Computed properties of Li2In5Ag (I4/mmm)

Li2In5Ag was built from LiAl3 (Pm-3m) by replacing Al by Ag, then replacing 83.3% of the Ag by In in an ordered pattern.

Our DFT code relaxed the cell in r2SCAN, with our DFT code's soft PAW datasets, plane waves to 500 eV, Gaussian smearing of 0.1 eV. A copy was also relaxed with PBEsol (our DFT code) and the machine-learned potential PET-OMat-S.

Computing times, on virtual CPUs of a shared Intel Xeon (Granite Rapids) server
Method | k-points | One run
r2SCAN (our DFT code) | 9×9×9 | 4.5 min on 1 CPU
r2SCAN (VASP) | 9×9×9 | not given
PBEsol (our DFT code) | 9×9×9 | 2.4 min on 1 CPU
PET-OMat-S | n/a | under 1 s on 1 CPU
One run is the wall time to compute the 8-atom cell from scratch, at fixed geometry with those k-points, plus any analysis of its bands, orbitals and charges, which differs between methods.

The density of states is a broadened average over interpolated bands, and can be 20% or more from the value at the Fermi level itself.

{"space_group": "I4/mmm (No. 139)", "abc_angstrom": [6.226, 6.226, 8.822], "angles": [90, 90, 90], "sites": [["Li", "4c", 0, 0.5, 0], ["In", "8f", 0.25, 0.25, 0.25], ["In", "2b", 0, 0, 0.5], ["Ag", "2a", 0, 0, 0]]}

At 0 K, PBEsol finds no imaginary vibration at the zone centre.

Method | Formation energy (eV/atom) | Volume per atom (Å³) | Bulk modulus (GPa) | Density of states within 0.4 eV of E_F (states/eV per atom)
r2SCAN | −0.185 | 21.37 | n/a | 0.33
PBEsol | −0.167 | 20.81 | 48 | 0.34
PET-OMat-S | −0.163 | 22.07 | 39 | n/a

It has no band gap in r2SCAN, and the states at the Fermi level are mainly In p and In s.